Relaxed structures from a DFT study of Na on Si's site in GeSi (F-43m)

They can include metastable forms and reference structures, such as a clean host or a free molecule. Learned potentials proposed many of the starting structures, and made any amorphous part.

A periodic cell (Ge64NaSi63, charge -1), relaxed in r2SCAN:
128
Lattice="-11.0936 0 11.0936 0 11.0936 11.0936 -11.0936 11.0936 0" pbc="T T T"
Ge -5.548 2.781 2.773
Ge -8.323 5.568 2.77
Ge -11.092 8.36 2.77
Ge -0.287 2.992 3.062
Si -4.157 4.177 4.149
Si -9.652 9.766 4.096
Si -6.933 6.952 4.16
Si -12.512 12.409 4.196
Ge -5.543 0.01 5.549
Ge -8.32 2.782 5.54
Ge -2.775 2.793 5.548
Ge -11.093 5.561 5.546
Ge -5.55 5.554 5.545
Ge -13.865 8.325 5.545
Ge -8.324 8.367 5.508
Ge -11.059 11.066 5.55
Si -6.944 4.173 6.934
Si -4.16 6.94 6.935
Si -9.712 7 6.886
Si -12.482 9.717 6.936
Si -6.925 9.72 6.921
Si -15.251 12.5 6.929
Si -9.708 12.491 6.934
Si -12.467 15.268 6.929
Ge -5.552 2.778 8.326
Ge -13.87 5.547 8.322
Ge -8.341 5.619 8.263
Ge -16.641 8.331 8.323
Ge -11.097 8.33 8.32
Ge -5.549 8.332 8.323
Ge -13.868 11.106 8.318
Ge -8.315 11.098 8.316
Ge -11.092 13.875 8.324
Ge -13.863 16.643 8.322
Si -9.725 4.211 9.632
Si -12.479 6.936 9.707
Si -6.932 6.94 9.705
Si -15.25 9.719 9.71
Si -9.704 9.717 9.705
Si -4.147 9.721 9.697
Si -18.005 12.383 9.686
Si -12.48 12.491 9.708
Si -6.932 12.492 9.705
Si -15.256 15.268 9.719
Si -9.709 15.273 9.709
Si -12.481 18.043 9.707
Ge -7.794 3.246 10.57
Ge -11.095 5.543 11.104
Ge -16.642 5.561 11.093
Ge -13.864 8.329 11.092
Ge -8.319 8.325 11.093
Ge -19.418 8.363 11.095
Ge -2.73 8.37 11.096
Ge -16.636 11.062 11.139
Ge -11.09 11.102 11.094
Ge -5.543 11.098 11.088
Ge -2.763 13.838 11.075
Ge -13.861 13.878 11.095
Ge -8.319 13.88 11.091
Ge -16.582 16.716 11.117
Ge -11.09 16.66 11.098
Ge -22.041 11.25 11.243
Na -20.634 13.339 12.308
Si -12.415 20.865 12.425
Si -12.532 4.184 12.48
Si -9.709 6.941 12.482
Si -15.282 6.981 12.476
Si -12.483 9.723 12.481
Si -6.933 9.718 12.479
Si -18.091 9.762 12.544
Si -15.25 12.494 12.479
Si -9.707 12.497 12.48
Si -4.161 12.488 12.482
Si -17.948 15.305 12.501
Si -12.478 15.273 12.48
Si -6.935 15.271 12.483
Si -15.204 18.099 12.487
Si -9.706 18.061 12.479
Ge -19.568 11.248 13.725
Ge -2.775 11.068 13.838
Ge -8.331 5.54 13.868
Ge -13.899 5.604 13.857
Ge -11.093 8.335 13.868
Ge -5.551 8.329 13.871
Ge -16.668 8.355 13.861
Ge -13.873 11.101 13.874
Ge -8.322 11.102 13.865
Ge -16.647 13.835 13.895
Ge -11.096 13.878 13.87
Ge -13.865 16.66 13.867
Si -18.074 12.402 15.211
Si -15.256 15.264 15.246
Si -12.469 18.047 15.245
Si -12.482 6.953 15.255
Si -15.268 9.721 15.261
Si -9.71 9.725 15.258
Si -12.486 12.495 15.259
Si -6.933 12.49 15.254
Si -20.801 15.276 15.309
Si -9.705 15.272 15.251
Si -18.03 18.027 15.254
Si -15.257 20.808 15.254
Ge -13.872 8.338 16.643
Ge -8.316 8.333 16.637
Ge -16.643 11.127 16.641
Ge -11.102 11.104 16.648
Ge -19.391 13.84 16.632
Ge -13.872 13.883 16.647
Ge -16.641 16.642 16.645
Ge -11.084 5.605 16.672
Si -12.49 9.721 18.041
Si -15.256 12.489 18.027
Si -9.705 12.494 18.025
Si -18.039 15.261 18.026
Si -12.47 15.261 18.034
Si -15.254 18.038 18.029
Si -18.029 20.812 18.026
Si -20.796 18.077 18.053
Ge -11.091 8.352 19.441
Ge -13.869 11.131 19.414
Ge -8.366 11.062 19.411
Ge -11.119 13.833 19.427
Ge -16.638 13.88 19.411
Ge -19.414 16.66 19.416
Si -12.439 12.399 20.849
Si -15.25 15.257 20.812
Si -18.036 18.052 20.811
Si -20.867 20.852 20.861

A periodic cell (Ge64NaSi63, charge +1), relaxed in r2SCAN:
128
Lattice="-11.0936 0 11.0936 0 11.0936 11.0936 -11.0936 11.0936 0" pbc="T T T"
Ge -8.328 5.573 2.767
Ge -2.822 5.601 2.783
Ge -11.082 8.35 2.782
Ge -0.336 3.084 3.131
Si -9.667 9.768 4.115
Si -4.179 4.175 4.154
Si -6.944 6.963 4.152
Si -12.532 12.427 4.22
Ge -11.095 5.562 5.539
Ge -5.559 5.572 5.537
Ge -13.864 8.332 5.543
Ge -8.327 8.359 5.527
Ge -2.806 2.809 5.575
Ge -0.021 5.587 5.576
Ge -11.064 11.082 5.564
Ge -8.294 13.848 5.562
Si -6.943 4.175 6.915
Si -4.165 6.947 6.931
Si -9.719 6.977 6.901
Si -12.481 9.714 6.937
Si -6.937 9.73 6.923
Si -15.257 12.466 6.931
Si -9.71 12.498 6.945
Si -12.48 15.266 6.95
Ge -5.522 2.809 8.288
Ge -13.873 5.559 8.315
Ge -8.313 5.604 8.271
Ge -2.773 5.572 8.325
Ge -16.645 8.331 8.323
Ge -11.095 8.328 8.323
Ge -5.549 8.343 8.311
Ge -13.863 11.1 8.325
Ge -8.318 11.106 8.323
Ge -11.093 13.878 8.332
Si -9.725 4.2 9.651
Si -12.483 6.939 9.704
Si -6.936 6.954 9.7
Si -15.252 9.713 9.707
Si -9.71 9.721 9.703
Si -4.162 9.732 9.699
Si -17.969 12.427 9.656
Si -12.479 12.491 9.71
Si -6.936 12.502 9.705
Si -15.241 15.264 9.71
Si -9.711 15.276 9.71
Si -12.477 18.053 9.711
Ge -7.968 3.085 10.757
Ge -0.064 11.039 11.026
Ge -16.649 5.561 11.093
Ge -11.084 5.564 11.103
Ge -5.521 5.585 11.075
Ge -13.865 8.327 11.093
Ge -8.32 8.338 11.088
Ge -2.779 8.344 11.086
Ge -19.407 8.35 11.106
Ge -16.626 11.082 11.124
Ge -11.093 11.102 11.095
Ge -5.556 11.106 11.086
Ge -13.857 13.879 11.097
Ge -8.325 13.882 11.091
Ge -2.792 13.859 11.077
Ge -11.093 16.663 11.095
Na -20.973 13.097 12.31
Si -12.533 4.197 12.461
Si -15.286 6.976 12.469
Si -9.71 6.962 12.479
Si -12.486 9.722 12.478
Si -6.937 9.723 12.479
Si -18.077 9.771 12.52
Si -15.245 12.497 12.478
Si -9.711 12.498 12.478
Si -4.18 12.498 12.479
Si -17.979 15.282 12.524
Si -12.478 15.277 12.478
Si -6.946 15.277 12.477
Si -15.245 18.056 12.487
Si -9.712 18.058 12.477
Si -12.475 20.813 12.482
Ge -2.798 11.096 13.846
Ge -19.512 11.218 13.775
Ge -8.331 5.575 13.859
Ge -11.102 8.339 13.868
Ge -5.553 8.333 13.864
Ge -16.665 8.359 13.861
Ge -13.868 11.105 13.87
Ge -8.327 11.105 13.862
Ge -16.628 13.847 13.895
Ge -11.097 13.882 13.864
Ge -5.565 13.883 13.861
Ge -13.865 16.658 13.865
Si -15.268 9.729 15.25
Si -18.061 12.439 15.223
Si -6.94 12.491 15.247
Si -9.711 15.276 15.242
Si -12.476 18.05 15.247
Si -12.488 6.954 15.253
Si -9.71 9.723 15.252
Si -12.485 12.501 15.251
Si -20.761 15.286 15.307
Si -15.253 15.276 15.252
Si -18.027 18.043 15.256
Si -15.26 20.808 15.253
Ge -13.88 8.343 16.638
Ge -8.325 8.332 16.636
Ge -16.647 11.12 16.636
Ge -11.102 11.106 16.632
Ge -5.556 11.099 16.632
Ge -13.871 13.884 16.639
Ge -8.327 13.881 16.622
Ge -16.641 16.655 16.641
Si -12.489 9.73 18.025
Si -15.272 12.503 18.01
Si -9.71 12.498 18.008
Si -18.03 15.276 18.029
Si -12.483 15.276 18.02
Si -15.257 18.049 18.024
Si -20.795 18.055 18.038
Si -18.028 20.807 18.022
Ge -11.102 8.342 19.406
Ge -13.898 11.119 19.383
Ge -8.342 11.095 19.389
Ge -16.643 13.884 19.41
Ge -11.112 13.859 19.395
Ge -19.417 16.657 19.418
Si -12.495 12.462 20.786
Si -15.261 15.275 20.798
Si -18.035 18.05 20.806
Si -20.802 20.81 20.803

A periodic cell (Ge64NaSi63, charge -2, atomic moments summing to 0.5 μB), relaxed in r2SCAN:
128
Lattice="-11.0936 0 11.0936 0 11.0936 11.0936 -11.0936 11.0936 0" pbc="T T T"
Ge -0.062 2.795 2.836
Ge -8.323 5.555 2.769
Ge -11.092 8.351 2.77
Si -9.662 9.769 4.094
Si -4.162 4.166 4.159
Si -6.93 6.943 4.155
Si -12.477 12.455 4.154
Ge -8.314 2.777 5.549
Ge -2.751 2.771 5.523
Ge -11.093 5.553 5.543
Ge -8.327 8.37 5.494
Ge -16.635 11.092 5.545
Ge -11.079 11.073 5.537
Ge -5.557 5.542 5.552
Si -4.159 6.936 6.932
Si -9.708 7.002 6.873
Si -12.479 9.709 6.934
Si -6.926 9.712 6.921
Si -15.219 12.48 6.896
Si -9.708 12.482 6.922
Si -12.482 15.26 6.933
Si -6.941 4.165 6.955
Ge -8.367 5.608 8.266
Ge -11.094 8.322 8.314
Ge -5.552 8.321 8.325
Ge -13.866 11.093 8.313
Ge -8.319 11.092 8.312
Ge -16.627 13.828 8.303
Ge -11.091 13.866 8.315
Ge -13.874 16.634 8.33
Si -9.741 4.208 9.65
Si -12.473 6.926 9.706
Si -6.936 6.924 9.707
Si -15.255 9.71 9.708
Si -9.705 9.71 9.704
Si -4.149 9.714 9.697
Si -18.007 12.398 9.685
Si -12.482 12.485 9.703
Si -6.93 12.481 9.7
Si -15.28 15.259 9.712
Si -9.708 15.262 9.702
Si -12.477 18.035 9.701
Ge -7.593 3.466 10.37
Ge -16.634 5.549 11.086
Ge -11.11 5.531 11.113
Ge -13.862 8.319 11.081
Ge -8.318 8.319 11.092
Ge -19.416 8.352 11.094
Ge -16.649 11.053 11.126
Ge -11.093 11.095 11.091
Ge -5.54 11.094 11.09
Ge -13.871 13.872 11.085
Ge -8.315 13.872 11.087
Ge -11.089 16.65 11.095
Ge -16.585 16.708 11.139
Ge -13.81 19.468 11.097
Ge -22.045 11.236 11.234
Na -20.352 13.261 12.034
Si -12.412 20.867 12.435
Si -12.498 4.15 12.504
Si -9.707 6.929 12.481
Si -15.261 6.952 12.476
Si -18.08 9.744 12.544
Si -12.482 9.711 12.478
Si -6.931 9.711 12.477
Si -15.261 12.484 12.473
Si -9.704 12.488 12.476
Si -4.151 12.481 12.48
Si -17.968 15.308 12.516
Si -12.481 15.26 12.473
Si -6.931 15.262 12.479
Si -9.706 18.049 12.478
Si -15.192 18.102 12.48
Ge -19.557 11.233 13.729
Ge -13.885 5.565 13.86
Ge -16.655 8.332 13.851
Ge -11.09 8.323 13.864
Ge -13.873 11.096 13.863
Ge -8.319 11.095 13.865
Ge -16.656 13.834 13.889
Ge -11.093 13.871 13.864
Ge -5.545 13.865 13.862
Ge -19.433 16.626 13.887
Ge -13.863 16.65 13.863
Ge -16.635 19.416 13.867
Ge -13.859 22.166 13.852
Si -18.067 12.395 15.214
Si -15.256 15.25 15.239
Si -18.025 18.02 15.247
Si -12.47 18.036 15.242
Si -12.48 6.936 15.25
Si -15.263 9.711 15.252
Si -9.705 9.712 15.255
Si -12.48 12.483 15.251
Si -6.931 12.485 15.254
Si -20.824 15.243 15.274
Si -9.703 15.259 15.253
Si -15.257 20.802 15.252
Ge -13.865 8.328 16.637
Ge -16.639 11.113 16.637
Ge -11.092 11.096 16.644
Ge -19.398 13.84 16.617
Ge -13.864 13.876 16.638
Ge -16.638 16.631 16.637
Ge -19.402 19.412 16.634
Ge -13.865 19.41 16.638
Ge -11.09 5.564 16.656
Si -12.481 9.711 18.033
Si -15.248 12.477 18.019
Si -9.699 12.481 18.033
Si -18.033 15.243 18.017
Si -12.465 15.247 18.032
Si -20.798 18.045 18.032
Si -15.251 18.023 18.026
Si -18.03 20.803 18.027
Ge -13.867 11.114 19.409
Ge -11.113 13.829 19.432
Ge -16.633 13.867 19.407
Ge -19.408 16.643 19.408
Ge -13.861 16.63 19.413
Ge -22.175 19.424 19.426
Ge -16.64 19.41 19.412
Ge -19.445 22.144 19.422
Si -12.442 12.393 20.839
Si -15.241 15.242 20.807
Si -18.035 18.038 20.808
Si -20.866 20.836 20.85
Ge -13.841 13.839 22.173

A periodic cell (Ge64NaSi63, atomic moments summing to 0.5 μB), relaxed in r2SCAN:
128
Lattice="-11.0936 0 11.0936 0 11.0936 11.0936 -11.0936 11.0936 0" pbc="T T T"
Ge -8.331 5.572 2.762
Ge -11.09 8.362 2.771
Ge -0.384 3.09 3.168
Si -4.177 4.176 4.149
Si -6.945 6.961 4.15
Si -9.658 9.781 4.088
Si -12.539 12.4 4.217
Ge -5.559 5.569 5.535
Ge -13.867 8.326 5.542
Ge -8.334 8.369 5.509
Ge -8.296 13.842 5.546
Ge -2.799 2.799 5.564
Ge -11.06 11.069 5.556
Si -6.945 4.176 6.916
Si -9.719 6.985 6.888
Si -4.168 6.95 6.926
Si -12.479 9.709 6.935
Si -6.936 9.728 6.915
Si -15.258 12.474 6.93
Si -9.71 12.494 6.937
Si -12.479 15.268 6.942
Ge -5.532 2.799 8.294
Ge -13.87 5.552 8.318
Ge -8.324 5.611 8.265
Ge -2.778 5.568 8.316
Ge -16.646 8.326 8.321
Ge -11.094 8.323 8.324
Ge -5.551 8.345 8.311
Ge -13.868 11.094 8.32
Ge -8.318 11.102 8.316
Ge -11.093 13.877 8.326
Si -9.716 4.196 9.637
Si -17.972 12.4 9.648
Si -12.478 6.931 9.71
Si -6.934 6.951 9.697
Si -15.254 9.71 9.709
Si -9.709 9.721 9.702
Si -4.158 9.729 9.697
Si -12.484 12.49 9.703
Si -6.939 12.5 9.703
Si -15.246 15.266 9.708
Si -9.711 15.275 9.708
Si -12.482 18.048 9.705
Ge -7.93 3.089 10.709
Ge -11.082 5.544 11.105
Ge -5.511 5.599 11.085
Ge -13.865 8.324 11.094
Ge -8.321 8.333 11.087
Ge -19.417 8.362 11.096
Ge -2.759 8.356 11.089
Ge -16.632 11.07 11.129
Ge -11.097 11.1 11.091
Ge -5.554 11.105 11.083
Ge -2.777 13.843 11.069
Ge -13.861 13.877 11.095
Ge -8.327 13.879 11.092
Ge -11.095 16.663 11.093
Ge -22.113 11.178 11.163
Na -20.925 13.327 12.359
Si -12.442 20.842 12.437
Si -12.548 4.195 12.47
Si -15.3 6.985 12.47
Si -9.71 6.952 12.478
Si -12.486 9.72 12.479
Si -6.936 9.721 12.474
Si -18.102 9.784 12.53
Si -15.25 12.494 12.478
Si -9.711 12.491 12.476
Si -4.173 12.493 12.476
Si -17.969 15.285 12.499
Si -12.48 15.275 12.476
Si -6.945 15.275 12.476
Si -15.228 18.068 12.482
Si -9.713 18.064 12.473
Ge -19.567 11.275 13.719
Ge -2.79 11.073 13.83
Ge -13.922 5.61 13.864
Ge -8.335 5.55 13.854
Ge -11.101 8.332 13.867
Ge -5.555 8.326 13.86
Ge -16.681 8.37 13.855
Ge -13.871 11.102 13.869
Ge -8.324 11.102 13.863
Ge -16.642 13.842 13.891
Ge -11.096 13.88 13.86
Ge -5.561 13.878 13.857
Ge -13.865 16.656 13.866
Si -18.075 12.417 15.206
Si -12.486 12.5 15.247
Si -6.938 12.491 15.249
Si -15.257 15.267 15.245
Si -9.711 15.275 15.242
Si -18.032 18.029 15.249
Si -12.474 18.053 15.241
Si -15.261 20.803 15.248
Si -12.49 6.951 15.254
Si -15.273 9.728 15.251
Si -9.713 9.722 15.251
Si -20.784 15.287 15.316
Ge -13.878 8.345 16.636
Ge -8.327 8.326 16.632
Ge -16.65 11.128 16.631
Ge -11.105 11.105 16.632
Ge -5.554 11.095 16.633
Ge -13.873 13.88 16.639
Ge -8.33 13.878 16.625
Ge -16.642 16.646 16.639
Ge -11.101 16.653 16.63
Ge -11.1 5.601 16.679
Si -12.492 9.729 18.028
Si -15.265 12.492 18.016
Si -9.712 12.493 18.013
Si -18.036 15.267 18.025
Si -12.479 15.265 18.025
Si -15.256 18.041 18.025
Si -18.032 20.803 18.02
Si -20.799 18.069 18.054
Ge -11.1 8.355 19.426
Ge -13.882 11.126 19.399
Ge -8.357 11.073 19.396
Ge -11.118 13.843 19.409
Ge -16.642 13.88 19.408
Ge -19.415 16.656 19.416
Si -12.46 12.418 20.82
Si -15.256 15.264 20.802
Si -18.04 18.053 20.808
Si -20.845 20.84 20.836
Ge -16.65 16.653 22.181

A periodic cell (Ge64NaSi63, charge -3), relaxed in r2SCAN:
128
Lattice="-11.0936 0 11.0936 0 11.0936 11.0936 -11.0936 11.0936 0" pbc="T T T"
Ge -5.54 2.776 2.772
Ge -8.32 5.556 2.77
Ge -11.088 8.359 2.766
Ge -0.75 3.524 3.523
Si -4.13 4.153 4.149
Si -9.627 9.726 4.117
Si -6.93 6.94 4.165
Si -12.513 12.427 4.189
Ge -5.537 5.535 5.532
Ge -11.1 5.553 5.55
Ge -13.864 8.323 5.542
Ge -8.337 8.317 5.545
Ge -11.065 11.058 5.522
Ge -8.321 2.774 5.555
Ge -16.643 11.092 5.556
Ge -13.909 13.808 5.58
Si -6.932 4.169 6.94
Si -9.704 6.938 6.933
Si -4.154 6.93 6.924
Si -12.478 9.717 6.928
Si -6.928 9.701 6.92
Si -9.707 12.481 6.914
Si -12.475 15.244 6.897
Si -15.309 12.483 6.984
Ge -13.867 5.545 8.32
Ge -8.341 5.552 8.315
Ge -16.646 8.326 8.325
Ge -11.106 8.321 8.317
Ge -5.547 8.319 8.318
Ge -13.884 11.094 8.32
Ge -8.32 11.096 8.307
Ge -11.099 13.868 8.308
Ge -13.856 16.627 8.305
Ge -11.091 2.77 8.356
Ge -19.42 11.099 8.356
Ge -16.684 13.858 8.358
Si -9.628 4.12 9.722
Si -12.479 6.931 9.714
Si -6.929 6.923 9.7
Si -15.268 9.722 9.718
Si -9.705 9.704 9.698
Si -4.149 9.702 9.697
Si -12.485 12.481 9.7
Si -6.929 12.48 9.7
Si -15.263 15.26 9.7
Si -9.712 15.256 9.698
Si -12.488 18.033 9.698
Si -18.082 12.532 9.758
Ge -11.064 5.531 11.055
Ge -16.646 5.562 11.091
Ge -13.883 8.327 11.09
Ge -8.32 8.315 11.091
Ge -19.423 8.357 11.102
Ge -16.68 11.102 11.099
Ge -11.096 11.092 11.089
Ge -5.538 11.094 11.09
Ge -13.878 13.866 11.089
Ge -8.321 13.87 11.088
Ge -16.638 16.644 11.108
Ge -11.095 16.649 11.09
Ge -13.871 19.407 11.105
Ge -22.082 11.211 11.214
Ge -19.524 13.761 11.2
Si -12.518 4.198 12.426
Si -18.044 15.213 12.398
Si -12.442 20.814 12.397
Si -9.707 6.921 12.478
Si -15.314 6.993 12.478
Si -12.487 9.706 12.482
Si -6.929 9.705 12.478
Si -18.093 9.771 12.532
Si -15.275 12.484 12.478
Si -9.71 12.482 12.48
Si -4.145 12.481 12.476
Si -12.486 15.257 12.473
Si -6.931 15.255 12.48
Si -15.256 18.029 12.474
Si -9.711 18.041 12.48
Na -21.393 13.098 13.046
Ge -13.913 5.591 13.806
Ge -19.542 11.223 13.754
Ge -19.378 16.623 13.834
Ge -13.845 22.152 13.832
Ge -11.096 8.317 13.866
Ge -16.689 8.368 13.855
Ge -13.879 11.098 13.864
Ge -8.321 11.093 13.869
Ge -16.678 13.864 13.861
Ge -11.099 13.873 13.87
Ge -13.871 16.647 13.871
Ge -16.64 19.412 13.876
Si -12.471 6.9 15.24
Si -18.045 12.401 15.211
Si -15.267 15.242 15.238
Si -12.466 18.041 15.237
Si -15.249 20.809 15.246
Si -15.259 9.702 15.257
Si -9.712 9.705 15.259
Si -12.486 12.478 15.257
Si -6.93 12.483 15.255
Si -20.746 15.289 15.288
Si -9.703 15.258 15.257
Si -18.034 18.021 15.25
Ge -13.851 8.309 16.621
Ge -16.635 11.108 16.638
Ge -19.375 13.838 16.617
Ge -13.875 13.874 16.644
Ge -16.64 16.639 16.64
Ge -11.092 11.099 16.651
Ge -22.13 16.682 16.68
Ge -19.412 19.417 16.652
Si -12.488 9.703 18.03
Si -15.259 12.477 18.027
Si -9.707 12.483 18.047
Si -12.469 15.241 18.038
Si -18.038 15.252 18.023
Si -15.255 18.032 18.029
Si -18.039 20.812 18.037
Si -20.803 18.085 18.083
Ge -13.868 11.112 19.405
Ge -16.639 13.881 19.41
Ge -19.414 16.657 19.416
Ge -22.178 19.462 19.457
Si -12.44 12.4 20.817
Si -15.251 15.252 20.809
Si -18.042 18.04 20.813
Si -20.853 20.86 20.861
Ge -13.846 13.839 22.147

A periodic cell (Ge64NaSi63, charge -1), relaxed in r2SCAN:
128
Lattice="-11.0936 0 11.0936 0 11.0936 11.0936 -11.0936 11.0936 0" pbc="T T T"
Ge -5.546 2.784 2.775
Ge -8.323 5.567 2.771
Ge -11.09 8.359 2.772
Ge -0.26 2.978 3.03
Si -9.664 9.761 4.109
Si -4.154 4.174 4.155
Si -6.932 6.949 4.162
Si -12.518 12.441 4.199
Ge -8.32 2.786 5.547
Ge -11.094 5.569 5.541
Ge -5.549 5.554 5.55
Ge -13.866 8.33 5.546
Ge -8.322 8.368 5.517
Ge -11.075 11.082 5.546
Ge -5.544 0.01 5.55
Ge -2.778 2.783 5.552
Si -6.94 4.17 6.943
Si -4.161 6.944 6.935
Si -9.712 6.993 6.888
Si -12.48 9.717 6.937
Si -6.926 9.722 6.927
Si -15.246 12.492 6.925
Si -9.709 12.493 6.93
Si -12.474 15.266 6.928
Ge -5.537 2.774 8.312
Ge -8.338 5.612 8.272
Ge -2.774 5.554 8.323
Ge -16.644 8.329 8.325
Ge -11.097 8.332 8.321
Ge -5.549 8.335 8.325
Ge -13.871 11.106 8.317
Ge -8.319 11.106 8.315
Ge -11.095 13.877 8.322
Si -9.727 4.213 9.644
Si -12.481 6.934 9.706
Si -6.933 6.939 9.708
Si -15.254 9.718 9.708
Si -9.705 9.718 9.704
Si -4.149 9.722 9.701
Si -17.989 12.408 9.671
Si -12.482 12.488 9.707
Si -6.933 12.491 9.705
Si -15.262 15.265 9.715
Si -9.709 15.269 9.706
Si -12.48 18.044 9.706
Ge -7.813 3.239 10.588
Ge -16.645 5.565 11.094
Ge -11.097 5.552 11.11
Ge -13.867 8.33 11.09
Ge -8.316 8.334 11.093
Ge -19.42 8.358 11.1
Ge -2.737 8.37 11.098
Ge -16.644 11.068 11.131
Ge -11.092 11.102 11.096
Ge -5.541 11.107 11.09
Ge -13.866 13.88 11.094
Ge -8.319 13.883 11.092
Ge -16.591 16.705 11.115
Ge -11.091 16.661 11.096
Ge -22.083 11.211 11.2
Na -20.638 13.277 12.316
Si -12.425 20.856 12.441
Si -12.525 4.186 12.493
Si -9.707 6.948 12.479
Si -15.283 6.977 12.478
Si -18.079 9.746 12.538
Si -12.485 9.718 12.481
Si -6.928 9.721 12.48
Si -15.256 12.492 12.478
Si -9.706 12.495 12.48
Si -4.156 12.491 12.482
Si -17.963 15.306 12.502
Si -12.48 15.271 12.479
Si -6.933 15.268 12.484
Si -15.207 18.09 12.484
Si -9.708 18.053 12.482
Ge -2.772 11.083 13.848
Ge -19.522 11.21 13.762
Ge -13.898 5.598 13.854
Ge -8.336 5.552 13.869
Ge -16.661 8.35 13.865
Ge -11.095 8.334 13.869
Ge -5.549 8.331 13.872
Ge -13.873 11.104 13.87
Ge -8.32 11.106 13.867
Ge -16.646 13.849 13.892
Ge -11.096 13.883 13.868
Ge -13.861 16.666 13.867
Si -18.06 12.428 15.226
Si -15.252 15.265 15.243
Si -12.47 18.05 15.244
Si -12.479 6.941 15.254
Si -15.262 9.717 15.259
Si -9.707 9.719 15.257
Si -12.481 12.491 15.254
Si -6.931 12.49 15.257
Si -20.814 15.278 15.295
Si -9.704 15.269 15.253
Si -18.026 18.025 15.255
Si -15.256 20.81 15.253
Ge -13.865 8.334 16.639
Ge -8.316 8.33 16.639
Ge -16.637 11.12 16.643
Ge -11.098 11.103 16.645
Ge -19.401 13.858 16.627
Ge -13.867 13.886 16.638
Ge -16.639 16.641 16.645
Ge -11.08 5.595 16.671
Si -12.485 9.718 18.038
Si -15.252 12.498 18.024
Si -9.706 12.491 18.028
Si -18.041 15.261 18.027
Si -12.471 15.264 18.025
Si -15.254 18.037 18.029
Si -18.029 20.811 18.028
Si -20.799 18.072 18.055
Ge -11.089 8.352 19.436
Ge -13.87 11.124 19.41
Ge -8.355 11.072 19.416
Ge -16.641 13.884 19.411
Ge -11.117 13.851 19.419
Ge -13.87 16.641 19.413
Ge -19.415 16.663 19.418
Si -12.452 12.431 20.833
Si -15.255 15.259 20.81
Si -18.039 18.05 20.813
Si -20.854 20.843 20.853
Ge -13.856 13.858 22.174

A periodic cell (Ge64NaSi63, charge +1), relaxed in r2SCAN:
128
Lattice="-11.0936 0 11.0936 0 11.0936 11.0936 -11.0936 11.0936 0" pbc="T T T"
Ge -5.56 2.794 2.771
Ge -8.326 5.57 2.767
Ge -11.096 8.328 2.78
Ge -0.341 3.093 3.13
Si -6.944 6.962 4.149
Si -9.707 9.743 4.13
Si -4.17 4.179 4.154
Si -12.536 12.449 4.212
Ge -5.552 0.013 5.542
Ge -8.324 2.793 5.533
Ge -11.097 5.559 5.543
Ge -5.554 5.574 5.539
Ge -13.866 8.33 5.544
Ge -8.323 8.351 5.532
Ge -2.803 2.801 5.568
Ge -11.084 11.097 5.556
Si -6.94 4.178 6.922
Si -9.723 6.971 6.907
Si -4.165 6.957 6.929
Si -12.485 9.718 6.934
Si -6.946 9.738 6.921
Si -15.257 12.481 6.931
Si -9.714 12.498 6.937
Si -12.478 15.267 6.935
Ge -5.522 2.803 8.287
Ge -13.872 5.555 8.318
Ge -8.311 5.602 8.285
Ge -2.775 5.569 8.315
Ge -16.643 8.328 8.322
Ge -11.1 8.334 8.321
Ge -5.552 8.351 8.306
Ge -13.866 11.108 8.319
Ge -8.326 11.115 8.322
Ge -11.095 13.884 8.326
Si -9.716 4.202 9.668
Si -12.483 6.938 9.704
Si -6.934 6.965 9.702
Si -15.251 9.718 9.698
Si -9.714 9.725 9.702
Si -4.163 9.732 9.703
Si -17.975 12.45 9.651
Si -12.482 12.494 9.706
Si -6.939 12.5 9.707
Si -15.249 15.268 9.707
Si -9.711 15.275 9.707
Si -12.479 18.048 9.706
Ge -7.997 3.048 10.794
Ge -0.063 10.978 11.028
Ge -16.646 5.56 11.092
Ge -11.085 5.568 11.104
Ge -5.521 5.597 11.078
Ge -19.406 8.326 11.091
Ge -13.868 8.335 11.087
Ge -8.321 8.348 11.089
Ge -2.786 8.333 11.079
Ge -16.629 11.095 11.1
Ge -11.096 11.107 11.094
Ge -5.555 11.11 11.089
Ge -13.861 13.884 11.094
Ge -8.326 13.885 11.091
Ge -2.783 13.868 11.095
Ge -11.096 16.661 11.093
Na -20.982 13.043 12.353
Si -12.534 4.216 12.475
Si -15.286 6.978 12.463
Si -9.71 6.967 12.478
Si -18.055 9.742 12.48
Si -12.488 9.724 12.476
Si -6.935 9.725 12.482
Si -15.253 12.498 12.473
Si -9.712 12.498 12.477
Si -4.177 12.495 12.482
Si -17.981 15.304 12.5
Si -12.48 15.275 12.478
Si -6.943 15.273 12.477
Si -9.712 18.049 12.475
Si -15.242 18.056 12.489
Si -12.492 20.795 12.491
Ge -19.462 11.121 13.81
Ge -13.913 5.611 13.871
Ge -8.331 5.575 13.855
Ge -11.101 8.345 13.868
Ge -5.552 8.336 13.866
Ge -16.656 8.354 13.862
Ge -13.868 11.114 13.863
Ge -8.327 11.111 13.863
Ge -2.795 11.1 13.855
Ge -16.634 13.87 13.874
Ge -11.097 13.885 13.863
Ge -13.868 16.658 13.865
Si -15.266 9.735 15.243
Si -18.065 12.484 15.214
Si -12.482 12.499 15.249
Si -6.937 12.493 15.25
Si -9.71 15.274 15.244
Si -12.487 6.96 15.253
Si -9.707 9.724 15.253
Si -20.78 15.307 15.301
Si -15.253 15.272 15.251
Si -18.026 18.038 15.255
Si -12.482 18.036 15.253
Si -15.26 20.808 15.257
Ge -13.878 8.348 16.635
Ge -8.322 8.336 16.636
Ge -16.652 11.115 16.627
Ge -11.099 11.11 16.633
Ge -19.408 13.869 16.644
Ge -13.867 13.887 16.635
Ge -16.641 16.651 16.641
Ge -11.104 5.597 16.667
Si -12.485 9.732 18.025
Si -15.266 12.514 18.015
Si -9.706 12.495 18.012
Si -18.032 15.271 18.026
Si -12.48 15.268 18.026
Si -15.256 18.041 18.025
Si -20.792 18.059 18.04
Si -18.022 20.807 18.022
Ge -11.105 8.335 19.401
Ge -13.88 11.113 19.401
Ge -8.332 11.1 19.392
Ge -16.647 13.887 19.415
Ge -11.094 13.868 19.404
Ge -19.418 16.657 19.412
Si -12.468 12.487 20.814
Si -15.256 15.267 20.803
Si -18.029 18.034 20.797
Si -20.788 20.795 20.79
